Monoclinic ZrSn3TeS7 from first principles

This crystal was built from ZrSn3S8 (P2/m; itself made from SnS2 by substitution) by replacing 12.5% of the S by Te in an ordered pattern.

Method
VASP relaxed the cell in rev-vdW-DF2, with PBE PAW potentials (S, Zr_sv, Sn_d, Te), a 450 eV cutoff, Gaussian smearing of 0.1 eV. That geometry also served for the hybrid HSE06+D3(BJ) (VASP).

Computing times, on virtual CPUs of a shared Intel Xeon server
Method | k-points | One run
rev-vdW-DF2 (VASP) | 4×9×4 | not given
r2SCAN+D3(BJ) (GPAW) | 4×9×4 | 5.5 min on 8 CPUs
HSE06+D3(BJ) (VASP) | 4×8×4 | not given
One run is the wall time to compute the 12-atom cell from scratch, at fixed geometry with those k-points, plus any analysis of its bands, orbitals and charges, which differs between methods. HSE06+D3(BJ) (VASP) takes its exact exchange from every second k-point along each axis.

The formation energy's elemental references include the S8 molecule. HSE06+D3(BJ) tends to make a metal's bands too wide and its moments too large, so a GGA is often nearer to measurement. The density of states is a broadened average over interpolated bands, and can be 20% or more from the value at the Fermi level itself.

Structure
The crystal is monoclinic (Pm). Its primitive cell in extended XYZ format, in Å:
12
Lattice="8.8674 0 -0.2381 0 3.6791 0 -0.4272 0 8.9647" pbc="T T T"
Te 4.321 1.84 6.026
S 3.926 1.84 2.495
S 6.864 0 3.942
S 6.256 0 0.269
S 0.299 1.84 1.869
S 8.305 1.84 6.809
S 2.173 0 8.627
S 1.52 0 4.737
Zr 8.582 1.84 4.132
Sn 6.535 0 6.703
Sn 2.094 0 2.197
Sn 4.415 1.84 -0.048

Properties
Property | Method and value
Formation energy (eV/atom) | rev-vdW-DF2 gives −0.713
Volume per atom (Å³) | rev-vdW-DF2 gives 24.34
Density of states within 0.4 eV of E_F (states/eV per atom) | rev-vdW-DF2 gives 0.13, HSE06+D3(BJ) gives 0.09

It has no band gap in rev-vdW-DF2, and the states at the Fermi level are mainly S p, Te p and Sn s. It has none in HSE06+D3(BJ) either.

Stability
Its rev-vdW-DF2 energy of mixing from ZrSn3S8 and ZrSn3Te8 in the P2/m structure is +4 meV/atom.